Computed properties of LiTlO (Pmmn)

LiTlO was derived from NaTlO (Pmmn) by replacing Na by Li.

Method
Our DFT code relaxed the cell in PBEsol, with our DFT code's soft PAW datasets, plane waves to 420 eV, Gaussian smearing of 0.02 eV. A copy was also relaxed with the hybrid HSE06 (our DFT code) and the machine-learned potential MACE-MPA-0.

Computing times, on virtual CPUs of a shared Intel Xeon server
Method | k-points | One run
PBEsol (our DFT code) | 8×6×4 | 38 s on 1 CPU
r2SCAN (VASP) | 8×6×4 | not given
B3LYP (VASP) | 4×3×2 | not given
HSE06 (our DFT code) | 5×4×2 | 84 s on 1 CPU
RPA@r2SCAN (VASP) | n/a | not given
MACE-MPA-0 | n/a | under 1 s on 1 CPU
One run is the wall time to compute the 6-atom cell from scratch, at fixed geometry with those k-points, plus any analysis of its bands, orbitals and charges, which differs between methods. Semilocal runs correct the energies, forces and stresses of HSE06 (our DFT code) for a coarse k-mesh, and a single run's time leaves them out. The RPA's time for a cell covers about twenty starts of its program, on the primitive cell and several k-meshes, which count as one run.

The cell's proportions changed by 43% as it relaxed. Spin-orbit coupling is left out of the properties listed below, though the crystal holds Tl. The HSE06 k-mesh is coarse, which can put its gap about 0.05 eV off.

Properties
Property | Method and value
Band gap (eV) | PBEsol gives 0.62, HSE06 gives 1.29
Formation energy (eV/atom) | PBEsol gives −1.209, HSE06 gives −1.185, MACE-MPA-0 gives −1.320
Volume per atom (Å³) | PBEsol gives 16.21, HSE06 gives 17.22, MACE-MPA-0 gives 19.26
Bulk modulus (GPa) | PBEsol gives 33, HSE06 gives 21, MACE-MPA-0 gives 30

In PBEsol the gap is indirect; the valence edge is mainly O p; the conduction edge is mainly Tl p and O p. The hybrid B3LYP in the program VASP disagrees on the band gap, giving 1.80 eV. MS-PBEl in the program VASP has no result, as its relaxation didn't settle in 14 steps. The hybrid B3LYP+SOC in our DFT code has no result, as it relaxes the parent to another structure.

Stability
At 0 K, PBEsol finds a vibration that is very soft or unstable, though PBEsol in the program VASP finds no imaginary vibration at the zone centre. The RPA's numerical error is about 5 meV per atom in a crystal with a clear gap and 15 in one without, or at times three times that, so it doesn't resolve smaller differences. In RPA@r2SCAN (VASP), at the PBEsol geometry and so with some strain energy, this crystal's formation energy from the elements is −1.311 eV/atom.

Structure
{"space_group": "Pmmn (No. 59, origin choice 1)", "abc_angstrom": [3.319, 3.552, 8.25], "angles": [90, 90, 90], "sites": [["O", "2b", 0, 0.5, 0.1169], ["Li", "2a", 0, 0, 0.0281], ["Tl", "2a", 0, 0, 0.6773]]}